Crystal record: In5GaSe6 (Cm)

The starting structure is that of InSe (R3m), with 1/6 of the In replaced by Ga in one ordered arrangement.

Structure relaxed by PBE+D3(BJ) in the program VASP. Also run on that structure: the hybrid HSE06@PBE (GPAW). Relaxed separately: the machine-learned potential PET-MAD-S 1.6+D3(BJ).

Computing times, on virtual CPUs of a shared server
Method | k-points | One run
PBE+D3(BJ) (VASP) | 6×6×6 | not given
HSE06@PBE (GPAW) | 3×3×3 | 12 min on 4 CPUs
PET-MAD-S 1.6+D3(BJ) | n/a | under 1 s on 1 CPU
One run is the wall time to compute the 12-atom cell from scratch, at fixed geometry with those k-points, plus any analysis of its bands, orbitals and charges, which differs between methods.

data_In5GaSe6
_symmetry_space_group_name_H-M 'Cm'
_symmetry_Int_Tables_number 8
_cell_length_a 16.688
_cell_length_b 3.988
_cell_length_c 12.355
_cell_angle_alpha 90
_cell_angle_beta 123.76
_cell_angle_gamma 90
loop_
_atom_site_label
_atom_site_fract_x
_atom_site_fract_y
_atom_site_fract_z
Ga1 0.8508 0 0.0403
Se1 0.1762 0 0.2006
Se2 0.8893 0 0.2654
Se3 0.8488 0 0.5353
Se4 0.5587 0 0.6122
Se5 0.5115 0 0.8762
Se6 0.2396 0 0.9528
In1 0.9919 0 0.0024
In2 0.5162 0 0.3696
In3 0.6667 0 0.3337
In4 0.1854 0 0.7044
In5 0.3341 0 0.6647

Method | Band gap (eV) | Formation energy (eV/atom) | Volume per atom (Å³) | Bulk modulus (GPa)
PBE+D3(BJ) | 0.32 | −0.482 | 28.49 | n/a
HSE06@PBE | 0.90 | n/a | n/a | n/a
PET-MAD-S 1.6+D3(BJ) | n/a | −0.664 | 28.46 | 29

In PBE+D3(BJ) the gap is direct; the valence edge is mainly Se p; the conduction edge is mainly In s, Se s and Se p.

At 0 K, PET-MAD-S 1.6+D3(BJ) finds no imaginary vibration in a supercell of 24 atoms.